Relaxed structures: PrRhSi

In PrRhSi, every Rh atom was replaced by Mn, Fe or Ni. Each began in the structure of PrRhSi, and the atoms and the lattice relaxed within its symmetry.

PrMnSi (P4/nmm), spin-polarized, relaxed in PBEsol:
{"group": "P4/nmm", "origin": 2, "cell": {"a": 3.92, "c": 7.01}, "sites": [["Mn", "2a", 0.25, 0.75, 0], ["Pr", "2c", 0.25, 0.25, 0.6623], ["Si", "2c", 0.25, 0.25, 0.1913]]}

PrMnSi (P4/nmm), held on the lattice of PrRhSi, spin-polarized, relaxed in PBEsol:
{"group": "P4/nmm", "origin": 2, "cell": {"a": 4.035, "c": 7.0}, "sites": [["Mn", "2a", 0.25, 0.75, 0], ["Pr", "2c", 0.25, 0.25, 0.6822], ["Si", "2c", 0.25, 0.25, 0.1786]]}
